Monoclinic Lu2Re2C3 from first principles

This crystal was modelled from Lu2Mo2C3 (C2/m) by replacing Mo by Re.

The geometry is from r2SCAN (VASP, 520 eV cutoff) under symmetry constraints. Values from PBEsol (VASP) and the machine-learned potential SevenNet-l3i5 follow a separate relaxation.

Computing times, on virtual CPUs of a shared Intel Xeon server
Method | k-points | One run
r2SCAN (VASP) | 11×11×7 | not given
r2SCAN (GPAW) | 11×11×7 | 12 min on 8 CPUs
PBEsol (VASP) | 11×11×7 | not given
MGGAC (VASP) | 11×11×7 | not given
SevenNet-l3i5 | n/a | 1 s on 1 CPU
One run is the wall time to compute the 7-atom cell from scratch, at fixed geometry with those k-points, plus any analysis of its bands, orbitals and charges, which differs between methods.

The formation energy's elemental references include diamond-cubic C. The density of states is a broadened average over interpolated bands, and can be 20% or more from the value at the Fermi level itself.

Method | Formation energy (eV/atom) | Volume per atom (Å³) | Bulk modulus (GPa) | Density of states at E_F (states/eV per atom)
r2SCAN | −0.392 | 13.75 | n/a | 0.31
PBEsol | −0.305 | 13.45 | n/a | 0.35
SevenNet-l3i5 | −0.393 | 13.55 | 162 | n/a

It has no band gap in r2SCAN.

At 0 K, SevenNet-l3i5 finds no imaginary vibration in a supercell of 56 atoms.

The crystal is monoclinic, C2/m (No. 12), with a = 11.024 Å, b = 3.223 Å, c = 5.647 Å, β = 106.4°. Its sites are C 2a (0, 0, 0), 4i (0.2665, 0, 0.254); Re 4i (0.8483, 0, 0.115); Lu 4i (0.6147, 0, 0.334).